Ti2Cu5Ni5 (Pmma)

Ti2Cu5Ni5 was built from TiNi5 (Cmmm) by making a 2 + 2 superlattice of Ni and Cu (100) planes.

Method
Structure relaxed by r2SCAN in a DFT program. Relaxed separately: the hybrid HSE06, PBEsol and the machine-learned potential MACE-MPA-0.

Computing times, on virtual CPUs of a shared AMD EPYC server
Method | k-points | One run
r2SCAN | 9×5×3 | 2.7 min on 2 CPUs
PBEsol | 9×5×3 | 80 s on 2 CPUs
r2SCAN+rVV10 | 9×5×3 | 94 s on 2 CPUs
HSE06 | 9×5×3 | 3.3 min on 16 CPUs
MACE-MPA-0 | n/a | under 1 s on 1 CPU
One run is the wall time to compute the 24-atom cell from scratch, at fixed geometry with those k-points, plus any analysis of its bands, orbitals and charges, which differs between methods.

The properties listed below are for a state with no moment on Ni. HSE06 tends to make a metal's bands too wide and its moments too large, so a GGA is often nearer to measurement. The density of states is a broadened average over interpolated bands, and can be 20% or more from the value at the Fermi level itself.

Properties
Formation energy (eV/atom): r2SCAN gives −0.162, HSE06 gives −0.107, PBEsol gives −0.194, MACE-MPA-0 gives −0.189
Volume per atom (Å³): r2SCAN gives 11.64, HSE06 gives 11.82, PBEsol gives 11.50, MACE-MPA-0 gives 12.14
Bulk modulus (GPa): PBEsol gives 186, MACE-MPA-0 gives 162
Density of states within 0.4 eV of E_F (states/eV per atom): r2SCAN gives 0.55, HSE06 gives 0.34, PBEsol gives 0.58
Shear modulus (GPa): PBEsol gives 77, MACE-MPA-0 gives 68
Debye temperature from elasticity (K): PBEsol gives 446, MACE-MPA-0 gives 421

It has no band gap in r2SCAN, and the states at the Fermi level are mainly Ni d and Ti d. It has none in HSE06 either.

Stability
At 0 K, PBEsol finds no imaginary vibration at the zone centre.

Structure
data_Ti2Cu5Ni5
_symmetry_space_group_name_H-M 'Pmma'
_symmetry_Int_Tables_number 51
_cell_length_a 10.743
_cell_length_b 3.641
_cell_length_c 7.139
_cell_angle_alpha 90
_cell_angle_beta 90
_cell_angle_gamma 90
loop_
_atom_site_label
_atom_site_fract_x
_atom_site_fract_y
_atom_site_fract_z
Ti1 0.25 0 0.3547
Ti2 0.75 0 0.1076
Cu1 0.25 0.5 0.6222
Ni1 0.25 0.5 0.1287
Cu2 0.0839 0 0.6272
Ni2 0.0844 0 0.1245
Cu3 0.0765 0.5 0.3693
Ni3 0.583 0.5 0.1176